Relaxed structures: GeSiC2

In GeSiC2, every Ge atom was replaced by Nb, Sn or Pb. Each began in the structure of GeSiC2, and the atoms and the lattice relaxed within its symmetry.

GeSiC2 (P-3m1), unstable to distortion according to a learned potential, relaxed in rev-vdW-DF2 (VASP):
{"group": "P-3m1", "cell": {"a": 3.214, "c": 11.475}, "sites": [["C", "2d", "1/3", "2/3", 0.4026], ["C", "2d", "1/3", "2/3", 0.8565], ["Ge", "2d", "1/3", "2/3", 0.1434], ["Si", "2d", "1/3", "2/3", 0.5886]]}

PbSiC2 (P-3m1), unstable to distortion according to a learned potential, relaxed in rev-vdW-DF2 (VASP):
{"group": "P-3m1", "cell": {"a": 3.351, "c": 11.943}, "sites": [["C", "2d", "1/3", "2/3", 0.2241], ["C", "2d", "1/3", "2/3", 0.5927], ["Pb", "2d", "1/3", "2/3", 0.875], ["Si", "2d", "1/3", "2/3", 0.3822]]}

PbSiC2 (P-3m1), held on the lattice of GeSiC2, relaxed in rev-vdW-DF2 (VASP):
{"group": "P-3m1", "cell": {"a": 3.214, "c": 11.465}, "sites": [["C", "2d", "1/3", "2/3", 0.2221], ["C", "2d", "1/3", "2/3", 0.5909], ["Pb", "2d", "1/3", "2/3", 0.8825], ["Si", "2d", "1/3", "2/3", 0.384]]}
